Crystal record: NaVP2S7 (C2)

NaVP2S7 was built from NaCrP2S7 (C2; itself made from KCrP2S7 by substitution) by replacing Cr by V.

Method
The geometry is from PBE (VASP, 500 eV cutoff) under symmetry constraints. Single-point runs followed with the hybrid HSE06 (VASP). Values from the machine-learned potential PET-OMat-S follow a separate relaxation.

Computing times, on virtual CPUs of a shared server
Method | k-points | One run
PBE (VASP) | 4×4×4 | 5.3 min on 2 CPUs
LAK (VASP) | 4×4×4 | 7.6 min on 6 CPUs
HSE06 (VASP) | 2×2×2 | 7.6 min on 4 CPUs
PET-OMat-S | n/a | under 1 s on 1 CPU
One run is the wall time to compute the 11-atom cell from scratch, at fixed geometry with those k-points, plus any analysis of its bands, orbitals and charges, which differs between methods.

The formation energy's elemental references include orthorhombic P and the S8 molecule. The spins were started parallel, and another order may lie lower.

Structure
The crystal is monoclinic (C2). Its primitive cell in POSCAR format:
NaVP2S7
1.0
-6.5346 -0.0114 -0.2419
0.7737 -6.4887 -0.2419
1.269 1.4319 7.0019
Na P S V
1 2 7 1
Direct
0.2117 0.7883 0.5
0.0464 0.371 0.0741
0.629 0.9536 0.9259
0.9677 0.0323 0
0.4875 0.1637 0.7943
0.3358 0.4202 0.2619
0.5798 0.6642 0.7381
0.5341 0.8893 0.1626
0.1107 0.4659 0.8374
0.8363 0.5125 0.2057
0.4767 0.5233 0

Na has 6 S at 2.95 to 3.66 Å; V has 6 S at 2.38 to 2.52 Å; P has 4 S at 2.03 to 2.14 Å.

Properties
Property | PBE | HSE06 | PET-OMat-S
Band gap (eV) | 0.16 | 2.39 | n/a
Formation energy (eV/atom) | −0.530 | n/a | −0.534
Spin moment per atom (μB) | 0.18 | 0.18 | n/a
Volume per atom (Å³) | 26.58 | n/a | 26.43

The PBE gap is so narrow that the bands may be crossed or inverted. Local-orbital PBE in the program CP2K has no result, as its relaxation didn't settle in 14 steps.

Stability
At 0 K, PET-OMat-S finds almost no stiffness against one strain.